Relaxed structures: Zr4NbN5

One point defect at a time was put into Zr4NbN5: Zr vacancy (site 2 of 2); H interstitial; C interstitial. The perfect cell has 30 atoms. Its lattice was held, and the atoms relaxed.

Zr4NbN5 (R-3m), relaxed in r2SCAN+SOC:
{"group": "R-3m", "cell": {"a": 3.221, "c": 39.31}, "sites": [["N", "3a", 0, 0, 0], ["N", "6c", 0, 0, 0.1986], ["N", "6c", 0, 0, 0.4014], ["Nb", "3b", 0, 0, 0.5], ["Zr", "6c", 0, 0, 0.1019], ["Zr", "6c", 0, 0, 0.2997]]}

A neutral Zr vacancy (site 2 of 2) in Zr4NbN5 (R-3m), 30-atom cell, relaxed in r2SCAN:
29
Lattice="-4.8311 2.7892 0 -4.8311 -2.7892 0 1.6104 0.9297 13.1049" pbc="T T T"
Zr -4.83 0.929 1.316
Zr -1.611 0.931 1.316
N -4.911 -0.883 2.711
N -1.53 -0.883 2.714
N -3.22 1.767 2.711
Zr -3.221 -0.051 3.962
Zr -6.486 0.025 3.962
Zr 0.045 0.026 3.961
N -3.224 -1.861 5.313
N -4.827 0.929 5.255
N -1.609 0.933 5.255
Nb -4.837 -0.923 6.548
Nb -1.607 -0.928 6.538
Nb -3.218 1.851 6.548
N -6.436 -0.009 7.819
N -3.226 0.01 7.819
N -0.001 -0.001 7.815
Zr -3.212 -1.855 9.098
Zr -4.84 0.935 9.112
Zr -1.61 0.92 9.112
N -1.611 -0.93 10.422
N -4.832 -0.929 10.458
N -3.221 1.859 10.458
Zr -3.168 -0.03 11.822
Zr -0.053 -0.031 11.824
Zr -6.441 0.06 11.822
N -4.762 0.889 13.072
N 1.539 0.889 13.071
N -1.611 1.01 13.072

A neutral Zr vacancy (site 2 of 2) in Zr4NbN5 (R-3m), 30-atom cell, relaxed in PBEsol:
29
Lattice="-4.7934 2.7675 0 -4.7934 -2.7675 0 1.5978 0.9225 13.0171" pbc="T T T"
Zr -4.793 0.922 1.311
Zr -1.598 0.924 1.311
N -4.862 -0.882 2.686
N -1.528 -0.882 2.689
N -3.195 1.766 2.686
Zr -3.196 -0.051 3.934
Zr -6.435 0.025 3.934
Zr 0.046 0.026 3.933
N -4.79 0.922 5.231
N -1.597 0.925 5.231
N -3.198 -1.846 5.289
Nb -4.8 -0.917 6.503
Nb -1.592 -0.919 6.497
Nb -3.194 1.836 6.503
N -6.386 -0.008 7.753
N -3.2 0.008 7.753
N -0.002 -0.001 7.751
Zr -3.189 -1.841 9.041
Zr -4.8 0.926 9.054
Zr -1.598 0.915 9.054
N -4.794 -0.922 10.391
N -1.598 -0.923 10.355
N -3.196 1.844 10.391
Zr -3.148 -0.027 11.74
Zr -0.048 -0.028 11.741
Zr -6.391 0.055 11.74
N -4.734 0.887 12.988
N 1.536 0.887 12.986
N -1.598 0.992 12.988

A neutral Zr vacancy (site 2 of 2) in Zr4NbN5 (R-3m), 30-atom cell, relaxed in r2SCAN+SOC:
29
Lattice="-4.8316 2.7895 0 -4.8316 -2.7895 0 1.6105 0.9298 13.1033" pbc="T T T"
Zr -4.831 0.929 1.315
Zr -1.611 0.931 1.315
N -4.912 -0.883 2.711
N -1.53 -0.883 2.714
N -3.221 1.767 2.711
Zr -3.222 -0.051 3.962
Zr -6.486 0.025 3.962
Zr 0.045 0.026 3.961
N -3.225 -1.862 5.313
N -4.828 0.929 5.255
N -1.609 0.933 5.255
Nb -4.837 -0.923 6.547
Nb -1.608 -0.928 6.536
Nb -3.218 1.851 6.547
N -6.436 -0.009 7.818
N -3.226 0.01 7.818
N -0.001 -0.001 7.814
Zr -3.212 -1.855 9.098
Zr -4.84 0.935 9.111
Zr -1.61 0.92 9.111
N -1.611 -0.93 10.42
N -4.832 -0.929 10.457
N -3.221 1.859 10.457
Zr -3.168 -0.03 11.821
Zr -0.054 -0.031 11.823
Zr -6.442 0.061 11.821
N -4.762 0.889 13.07
N 1.54 0.889 13.069
N -1.611 1.01 13.07

A neutral H interstitial in Zr4NbN5 (R-3m), 30-atom cell, relaxed in r2SCAN:
31
Lattice="-4.8311 2.7892 0 -4.8311 -2.7892 0 1.6104 0.9297 13.1049" pbc="T T T"
N 0.001 0.001 0.151
Zr -3.209 -1.853 1.34
Zr -4.831 0.917 1.335
Zr -1.622 0.936 1.335
N -4.831 -0.926 2.691
N -1.614 -0.932 2.692
N -3.217 1.858 2.691
Zr -6.436 -0.003 4.025
Zr -3.221 0.006 4.025
Zr -0.006 -0.003 3.987
N -3.231 -1.865 5.282
N -4.831 0.942 5.297
N -1.6 0.924 5.297
Nb -4.821 -0.926 6.549
Nb -1.629 -0.941 6.547
Nb -3.212 1.866 6.549
N -6.457 0.01 7.806
N -3.22 -0.018 7.806
N 0.014 0.008 7.8
Zr -3.219 -1.859 9.136
Zr -4.83 0.927 9.066
Zr -1.613 0.932 9.066
N -4.947 -0.864 10.382
N -1.493 -0.862 10.383
N -3.222 1.726 10.382
H -3.22 -1.859 11.107
Zr -6.465 0.013 11.78
Zr -3.221 -0.026 11.78
Zr 0.024 0.014 11.779
N -4.832 0.93 13.083
N -1.61 0.929 13.083

A neutral H interstitial in Zr4NbN5 (R-3m), 30-atom cell, relaxed in PBEsol:
31
Lattice="-4.7934 2.7675 0 -4.7934 -2.7675 0 1.5978 0.9225 13.0171" pbc="T T T"
N 0.001 0.001 0.131
Zr -3.188 -1.841 1.336
Zr -4.793 0.915 1.332
Zr -1.604 0.926 1.332
N -4.793 -0.919 2.669
N -1.601 -0.924 2.669
N -3.193 1.844 2.669
Zr -6.387 -0.002 3.988
Zr -3.196 0.005 3.988
Zr -0.005 -0.003 3.961
N -3.201 -1.848 5.259
N -4.794 0.929 5.272
N -1.592 0.919 5.272
Nb -4.786 -0.923 6.506
Nb -1.609 -0.929 6.505
Nb -3.192 1.852 6.506
N -6.403 0.007 7.741
N -3.195 -0.014 7.741
N 0.011 0.006 7.74
Zr -4.793 0.92 9.012
Zr -1.6 0.924 9.012
Zr -3.194 -1.844 9.066
N -4.897 -0.864 10.321
N -1.494 -0.862 10.321
N -3.197 1.726 10.321
H -3.196 -1.845 11.025
Zr -6.411 0.011 11.699
Zr -3.196 -0.022 11.699
Zr 0.02 0.012 11.698
N -4.794 0.923 13.001
N -1.598 0.922 13.001

A neutral H interstitial in Zr4NbN5 (R-3m), 30-atom cell, relaxed in r2SCAN+SOC:
31
Lattice="-4.8316 2.7895 0 -4.8316 -2.7895 0 1.6105 0.9298 13.1033" pbc="T T T"
N 0.001 0.001 0.151
Zr -3.209 -1.853 1.34
Zr -4.832 0.917 1.335
Zr -1.622 0.936 1.335
N -4.831 -0.926 2.691
N -1.614 -0.932 2.691
N -3.218 1.858 2.691
Zr -6.437 -0.003 4.024
Zr -3.221 0.006 4.024
Zr -0.006 -0.003 3.986
N -3.232 -1.866 5.282
N -4.832 0.942 5.296
N -1.6 0.924 5.296
Nb -4.822 -0.925 6.548
Nb -1.629 -0.941 6.546
Nb -3.212 1.866 6.548
N -6.458 0.01 7.805
N -3.22 -0.019 7.805
N 0.014 0.008 7.799
Zr -3.22 -1.859 9.135
Zr -4.831 0.927 9.064
Zr -1.612 0.932 9.064
N -4.948 -0.864 10.381
N -1.493 -0.862 10.381
N -3.222 1.726 10.381
H -3.221 -1.859 11.106
Zr -6.465 0.013 11.778
Zr -3.222 -0.026 11.778
Zr 0.024 0.014 11.778
N -4.832 0.93 13.082
N -1.61 0.929 13.082

A neutral C interstitial in Zr4NbN5 (R-3m), 30-atom cell, relaxed in r2SCAN:
31
Lattice="-4.8311 2.7892 0 -4.8311 -2.7892 0 1.6104 0.9297 13.1049" pbc="T T T"
N -6.46 0.01 0.028
N -3.24 0.016 0.025
N -0.022 0.014 0.012
Zr -8.025 0.922 1.305
Zr -4.802 0.92 1.308
Zr -1.59 0.918 1.337
N -3.121 1.805 2.611
N -4.769 -0.91 2.655
N -6.423 1.813 2.654
Zr -4.641 2.688 3.862
Zr -6.419 0.015 3.992
Zr -3.212 -0.016 4.017
N -1.287 0.773 4.879
N -3.193 -1.792 5.32
N -4.878 0.879 5.322
C -2 1.108 5.953
Nb -4.876 -1.015 6.565
Nb -1.56 -0.868 6.561
Nb -3.612 2.105 6.64
N -3.452 0.032 7.912
N -6.587 0.171 7.908
N -0.195 0.103 8.048
Zr -3.36 -1.774 9.217
Zr -4.98 0.999 9.215
Zr -1.782 1.018 9.173
N -4.941 -0.868 10.488
N -1.726 -0.866 10.487
N -3.322 1.914 10.497
Zr -6.507 0.033 11.821
Zr -3.281 0.044 11.833
Zr -0.073 0.035 11.822

A neutral C interstitial in Zr4NbN5 (R-3m), 30-atom cell, relaxed in PBEsol:
31
Lattice="-4.7934 2.7675 0 -4.7934 -2.7675 0 1.5978 0.9225 13.0171" pbc="T T T"
N -6.408 0.008 0.025
N -3.214 0.013 0.024
N -0.017 0.011 0.012
Zr -7.96 0.912 1.301
Zr -4.766 0.906 1.303
Zr -1.573 0.907 1.327
N -4.734 -0.916 2.642
N -6.369 1.793 2.643
N -3.089 1.783 2.591
Zr -4.601 2.655 3.827
Zr -6.366 -0.002 3.982
Zr -3.182 -0.022 3.989
N -1.261 0.731 4.866
N -3.191 -1.786 5.304
N -4.843 0.888 5.305
C -1.994 1.146 5.877
Nb -4.848 -0.971 6.527
Nb -1.581 -0.852 6.528
Nb -3.584 2.074 6.616
N -3.412 0.041 7.835
N -6.535 0.163 7.835
N -0.2 0.116 7.976
Zr -1.764 1.018 9.108
Zr -3.334 -1.758 9.152
Zr -4.939 0.999 9.15
N -4.899 -0.86 10.417
N -1.709 -0.858 10.418
N -3.295 1.902 10.43
Zr -6.454 0.032 11.74
Zr -3.254 0.042 11.749
Zr -0.069 0.035 11.741

A neutral C interstitial in Zr4NbN5 (R-3m), 30-atom cell, relaxed in r2SCAN+SOC:
31
Lattice="-4.8316 2.7895 0 -4.8316 -2.7895 0 1.6105 0.9298 13.1033" pbc="T T T"
N -6.461 0.009 0.028
N -3.24 0.015 0.026
N -0.022 0.014 0.012
Zr -8.027 0.921 1.305
Zr -4.804 0.919 1.307
Zr -1.59 0.917 1.337
N -3.121 1.805 2.61
N -4.771 -0.912 2.654
N -6.424 1.81 2.654
Zr -4.641 2.685 3.862
Zr -6.421 0.013 3.996
Zr -3.214 -0.017 4.013
N -1.29 0.767 4.878
N -3.194 -1.792 5.321
N -4.879 0.878 5.322
C -1.994 1.118 5.951
Nb -4.874 -1.013 6.563
Nb -1.56 -0.865 6.561
Nb -3.615 2.101 6.639
N -3.451 0.033 7.911
N -6.588 0.173 7.908
N -0.194 0.105 8.047
Zr -3.36 -1.773 9.216
Zr -4.98 1 9.214
Zr -1.781 1.02 9.171
N -4.941 -0.867 10.486
N -1.726 -0.865 10.486
N -3.322 1.915 10.496
Zr -6.507 0.033 11.82
Zr -3.281 0.044 11.832
Zr -0.073 0.036 11.821
